Computed properties of Hf2W2CN2 (Imm2)

Hf2W2CN2 was derived from Hf2Nb2CN2 (Imm2; itself made from Nb4N3 by substitution) by replacing Nb by W.

How was it computed?
r2SCAN: meta-GGA DFT, gave the structure
HSE06: hybrid DFT, relaxed for itself
PBEsol: plane-wave DFT, relaxed for itself

Computing times, on virtual CPUs of a shared AMD EPYC server
Method | k-points | One run
r2SCAN | 12×12×12 | 4 min on 1 CPU
PBEsol | 12×12×12 | 2.5 min on 1 CPU
r2SCAN+SOC | 12×12×12 | 2.7 min on 4 CPUs
HSE06 | 10×10×10 | 64 s on 12 CPUs
One run is the wall time to compute the 7-atom cell from scratch, at fixed geometry with those k-points, plus any analysis of its bands, orbitals and charges, which differs between methods.

The formation energy's elemental references include diamond-cubic C. HSE06 tends to make a metal's bands too wide and its moments too large, so a GGA is often nearer to measurement. The density of states is a broadened average over interpolated bands, and can be 20% or more from the value at the Fermi level itself.

Where are the atoms?
Orthorhombic, Imm2 (No. 44), with a = 4.371 Å, b = 4.432 Å, c = 8.785 Å
C 2b (1/2, 0, 0.233)
N 2b (0, 1/2, 0.243), 2a (0, 0, 0.008)
W 2b (0, 1/2, 0.492), 2a (0, 0, 0.277)
Hf 2a (0, 0, 0.753), 2b (1/2, 0, 0.495)

What does the calculation predict?
Property | Method and value
Formation energy (eV/atom) | r2SCAN gives −0.725, HSE06 gives −0.633, PBEsol gives −0.749
Volume per atom (Å³) | r2SCAN gives 12.16, HSE06 gives 12.05, PBEsol gives 11.94
Bulk modulus (GPa) | PBEsol gives 298
Density of states at E_F (states/eV per atom) | r2SCAN gives 0.44, HSE06 gives 0.35, PBEsol gives 0.46
Shear modulus (GPa) | PBEsol gives 145
Debye temperature from elasticity (K) | PBEsol gives 449

It has no band gap in r2SCAN, and the states at the Fermi level are mainly W d and Hf d. It has none in HSE06 either.

What is known of its stability?
At 0 K, the machine-learned potential MACE-MPA-0 finds no imaginary vibration in a supercell of 56 atoms.